Magnetic moments of DyCr5Fe2Cu5 (Imm2)

The starting structure is that of ZrCu7Al5 (Imm2), with Zr replaced by Dy, Al replaced by Cr, and the Cu on one of its sites replaced by Fe.

Method
VASP relaxed the atoms and the lattice in PBE, with PBE PAW potentials (Cr_pv, Fe_pv, Cu, Dy_3), a 520 eV cutoff, Gaussian smearing of 0.1 eV and 6×3×3 k-points along the computed cell's own vectors. The spins are collinear and spin–orbit coupling is left out, so no moment has an orbital part. An atom's moment is the part within a sphere round it, so the atoms' moments needn't add up to the cell's. In a test, such moments on V to Ni lay typically 0.2 to 0.4 μB from measured ordered moments. In a test, a search of spin orders like the one below ended with antiparallel spins for three in four known antiferromagnets, and with parallel ones for seven in eight ferromagnets.

Computing times, on virtual CPUs of a shared Intel Xeon server
Method | k-points | Work | Runs | Total CPU time
PBE (VASP) | 6×3×3 | 1 cell of 26 atoms, relaxed | 13 | 29 h
A total includes any relaxation, mostly from another method's geometry, and further runs for band edges, spin states, other properties or references, whose cells and meshes can differ.

The 4f electrons of Dy are frozen in the core, as in Dy³⁺, so no computed moment includes theirs. By Hund's rules the free ion has 10 μB, from spin and orbit together, and a crystal's field can lower that. The PBE formation energy is against the pure elements, each relaxed by the same method, and has no fitted corrections. In a test on known compounds, such values lay typically 0.05 eV per atom from measured enthalpies, and over 0.18 in one case of ten.

Structure
The crystal is orthorhombic (Imm2). Its 26-atom cell in fractional coordinates:
a, b, c = 4.818, 8.4, 8.501 Å; α, β, γ = 90°, 90°, 90°
Cr 0.5 0 0.8893
Cr 0 0.5 0.6276
Cr 0 0.8781 0.9991
Cr 0 0.1219 0.9991
Cr 0 0 0.2884
Cr 0 0.5 0.3893
Cr 0.5 0 0.1276
Cr 0.5 0.3781 0.4991
Cr 0.5 0.6219 0.4991
Cr 0.5 0.5 0.7884
Fe 0 0.7786 0.4948
Fe 0.5 0.7214 0.9948
Fe 0.5 0.2786 0.9948
Fe 0 0.2214 0.4948
Cu 0.7512 0.7522 0.7477
Cu 0.2488 0.7522 0.7477
Cu 0.7512 0.2478 0.7477
Cu 0.2488 0.2478 0.7477
Cu 0 0 0.7118
Cu 0.2512 0.2522 0.2477
Cu 0.7488 0.2522 0.2477
Cu 0.2512 0.7478 0.2477
Cu 0.7488 0.7478 0.2477
Cu 0.5 0.5 0.2118
Dy 0.5 0 0.507
Dy 0 0.5 0.007

Spin moments in μB, without the 4f electrons of Dy, in the same order of atoms:
PBE: 0.49 0.77 −0.33 −0.33 2.11 −0.49 −0.77 0.33 0.33 −2.11 −2.11 2.11 2.11 −2.11 −0.02 −0.02 −0.02 −0.02 −0.01 0.02 0.02 0.02 0.02 0.01 0.10 −0.10

Results
Property | Method and value
Net spin moment of the 26-atom cell, without the 4f electrons of Dy | PBE gives 0.00 μB
Formation energy | PBE gives 0.169 eV/atom
Volume | PBE gives 13.23 Å³ per atom

In PBE the state given has antiparallel spins that cancel, and no gap or one of under 0.1 eV. Its spins started with sizes of 3 μB on some of the Cr and 3 μB on Fe. The cell was doubled to hold this order. The crystal was first relaxed from a start with parallel spins, and two other patterns of signs were then tried at that geometry. The lower lay 12 meV per atom of Cr or Fe below the first state, so it was relaxed in its turn and is the one given. The first had antiparallel spins that don't cancel, with a net moment of 4.84 μB for this cell. An order that wasn't tried may lie lower. The relaxation kept the symmetry of the atoms and their starting spins. Any distortions of under 0.02 Å were then averaged out.

As the formation energy is positive, the crystal is unstable against its elements in this method.